Relaxed structures: HfZrV4

One point defect at a time was put into HfZrV4: Hf-on-V antisite; Zr vacancy; V-on-Zr antisite. The perfect cell has 24 atoms. Its lattice was held, and the atoms relaxed.

A neutral Hf-on-V antisite in HfZrV4 (F-43m), 24-atom cell, relaxed in r2SCAN:
{"group": "R3m", "cell": {"a": 10.337, "c": 12.66}, "sites": [["Hf", "3a", 0, 0, 0.0038], ["Hf", "3a", 0, 0, 0.6251], ["Hf", "9b", 0.003, 0.5015, 0], ["V", "9b", 0.0852, 0.1704, 0.8078], ["V", "9b", 0.1668, 0.3337, 0.9573], ["V", "9b", 0.1717, 0.0858, 0.4425], ["V", "18c", 0.0008, 0.2493, 0.1252], ["Zr", "3a", 0, 0, 0.2457], ["Zr", "9b", 0.1673, 0.3345, 0.5838]]}

A neutral Hf-on-V antisite in HfZrV4 (F-43m), 24-atom cell, relaxed in PBEsol:
{"group": "R3m", "cell": {"a": 10.232, "c": 12.532}, "sites": [["Hf", "3a", 0, 0, 0.0029], ["Hf", "3a", 0, 0, 0.6247], ["Hf", "9b", 0.0027, 0.5014, 0], ["V", "9b", 0, 0.5, 0.6247], ["V", "9b", 0.0854, 0.1708, 0.8041], ["V", "9b", 0.172, 0.086, 0.4458], ["V", "18c", 0.0003, 0.2488, 0.1251], ["Zr", "3a", 0, 0, 0.2471], ["Zr", "9b", 0.1676, 0.3352, 0.5836]]}

A neutral Zr vacancy in HfZrV4 (F-43m), 24-atom cell, relaxed in r2SCAN:
{"group": "P-43m", "cell": {"a": 7.309}, "sites": [["Hf", "4e", 0.26, 0.26, 0.74], ["V", "4e", 0.1253, 0.1253, 0.1253], ["V", "12i", 0.1027, 0.3654, 0.3654], ["Zr", "3d", 0, 0, 0.5]]}

A neutral Zr vacancy in HfZrV4 (F-43m), 24-atom cell, relaxed in PBEsol:
{"group": "P-43m", "cell": {"a": 7.235}, "sites": [["Hf", "4e", 0.2611, 0.2611, 0.7389], ["V", "4e", 0.1245, 0.1245, 0.1245], ["V", "12i", 0.1044, 0.3656, 0.3656], ["Zr", "3d", 0, 0, 0.5]]}

A neutral V-on-Zr antisite in HfZrV4 (F-43m), 24-atom cell, relaxed in r2SCAN:
{"group": "P-43m", "cell": {"a": 7.309}, "sites": [["Hf", "4e", 0.2521, 0.2521, 0.7479], ["V", "1b", 0.5, 0.5, 0.5], ["V", "4e", 0.1271, 0.1271, 0.1271], ["V", "12i", 0.1371, 0.3825, 0.3825], ["Zr", "3d", 0, 0, 0.5]]}

A neutral V-on-Zr antisite in HfZrV4 (F-43m), 24-atom cell, relaxed in PBEsol:
{"group": "P-43m", "cell": {"a": 7.235}, "sites": [["Hf", "4e", 0.2526, 0.2526, 0.7474], ["V", "1b", 0.5, 0.5, 0.5], ["V", "4e", 0.1261, 0.1261, 0.1261], ["V", "12i", 0.135, 0.3809, 0.3809], ["Zr", "3d", 0, 0, 0.5]]}
